Relaxed structures: ZnTiO3

Biaxial strain was applied to ZnTiO3 in the (0001) plane. Positive strain is tensile. The atoms and the rest of the lattice relaxed, so that the only stress is the imposed one.

ZnTiO3 (R3c), -3% biaxial strain in the (0001) plane, relaxed in r2SCAN (our DFT code):
{"group": "R3c", "cell": {"a": 4.93, "c": 14.15}, "sites": [["O", "18b", 0.0115, 0.3744, 0.0506], ["Ti", "6a", 0, 0, 0.2806], ["Zn", "6a", 0, 0, 0.4955]]}

ZnTiO3 (R3c), -3% biaxial strain in the (0001) plane, relaxed in PBEsol (our DFT code):
{"group": "R3c", "cell": {"a": 4.919, "c": 14.136}, "sites": [["O", "18b", 0.0417, 0.3449, 0.2829], ["Ti", "6a", 0, 0, 0.219], ["Zn", "6a", 0, 0, 0.0043]]}

ZnTiO3 (R3c), -3% biaxial strain in the (0001) plane, relaxed in LDA (VASP):
{"group": "R3c", "cell": {"a": 4.879, "c": 14.021}, "sites": [["O", "18b", 0.0414, 0.3457, 0.2832], ["Ti", "6a", 0, 0, 0.218], ["Zn", "6a", 0, 0, 0.0046]]}

ZnTiO3 (R3c), -1.5% biaxial strain in the (0001) plane, relaxed in r2SCAN (our DFT code):
{"group": "R3c", "cell": {"a": 5.007, "c": 13.944}, "sites": [["O", "18b", 0.0422, 0.3442, 0.2832], ["Ti", "6a", 0, 0, 0.2202], ["Zn", "6a", 0, 0, 0.0025]]}

ZnTiO3 (R3c), -1.5% biaxial strain in the (0001) plane, relaxed in PBEsol (our DFT code):
{"group": "R3c", "cell": {"a": 4.995, "c": 13.92}, "sites": [["O", "18b", 0.011, 0.3761, 0.05], ["Ti", "6a", 0, 0, 0.2802], ["Zn", "6a", 0, 0, 0.4978]]}

ZnTiO3 (R3c), -1.5% biaxial strain in the (0001) plane, relaxed in LDA (VASP):
{"group": "R3c", "cell": {"a": 4.954, "c": 13.797}, "sites": [["O", "18b", 0.0426, 0.3454, 0.2837], ["Ti", "6a", 0, 0, 0.2188], ["Zn", "6a", 0, 0, 0.0024]]}

ZnTiO3 (R3c), +1.5% biaxial strain in the (0001) plane, relaxed in r2SCAN (our DFT code):
{"group": "R3c", "cell": {"a": 5.159, "c": 13.572}, "sites": [["O", "18b", 0.0091, 0.3766, 0.0496], ["Ti", "6a", 0, 0, 0.2782], ["Zn", "6a", 0, 0, 0.001]]}

ZnTiO3 (R3c), +1.5% biaxial strain in the (0001) plane, relaxed in PBEsol (our DFT code):
{"group": "R3c", "cell": {"a": 5.147, "c": 13.527}, "sites": [["O", "18b", 0.0437, 0.3426, 0.284], ["Ti", "6a", 0, 0, 0.2214], ["Zn", "6a", 0, 0, 0.4986]]}

ZnTiO3 (R3c), +1.5% biaxial strain in the (0001) plane, relaxed in LDA (VASP):
{"group": "R3c", "cell": {"a": 5.105, "c": 13.382}, "sites": [["O", "18b", 0.0107, 0.3769, 0.0489], ["Ti", "6a", 0, 0, 0.2797], ["Zn", "6a", 0, 0, 0.0016]]}

ZnTiO3 (R3c), +3% biaxial strain in the (0001) plane, relaxed in r2SCAN (our DFT code):
{"group": "R3c", "cell": {"a": 5.235, "c": 13.407}, "sites": [["O", "18b", 0.0435, 0.3411, 0.2839], ["Ti", "6a", 0, 0, 0.2226], ["Zn", "6a", 0, 0, 0.4977]]}

ZnTiO3 (R3c), +3% biaxial strain in the (0001) plane, relaxed in PBEsol (our DFT code):
{"group": "R3c", "cell": {"a": 5.223, "c": 13.352}, "sites": [["O", "18b", 0.0438, 0.3414, 0.2842], ["Ti", "6a", 0, 0, 0.2222], ["Zn", "6a", 0, 0, 0.4973]]}

ZnTiO3 (R3c), +3% biaxial strain in the (0001) plane, relaxed in LDA (VASP):
{"group": "R3c", "cell": {"a": 5.18, "c": 13.195}, "sites": [["O", "18b", 0.0436, 0.343, 0.2847], ["Ti", "6a", 0, 0, 0.2211], ["Zn", "6a", 0, 0, 0.4969]]}

ZnTiO3 (R3c), +3% biaxial strain in the (0001) plane, other dimensions held, relaxed in r2SCAN (our DFT code):
{"group": "R3c", "cell": {"a": 5.235, "c": 13.751}, "sites": [["O", "18b", 0.0428, 0.34, 0.283], ["Ti", "6a", 0, 0, 0.2232], ["Zn", "6a", 0, 0, 0]]}

ZnTiO3 (R3c), +3% biaxial strain in the (0001) plane, other dimensions held, relaxed in PBEsol (our DFT code):
{"group": "R3c", "cell": {"a": 5.223, "c": 13.716}, "sites": [["O", "18b", 0.0432, 0.3402, 0.2832], ["Ti", "6a", 0, 0, 0.2228], ["Zn", "6a", 0, 0, 0.4998]]}

ZnTiO3 (R3c), +3% biaxial strain in the (0001) plane, other dimensions held, relaxed in LDA (VASP):
{"group": "R3c", "cell": {"a": 5.18, "c": 13.583}, "sites": [["O", "18b", 0.0432, 0.3417, 0.2837], ["Ti", "6a", 0, 0, 0.2215], ["Zn", "6a", 0, 0, 0.4995]]}
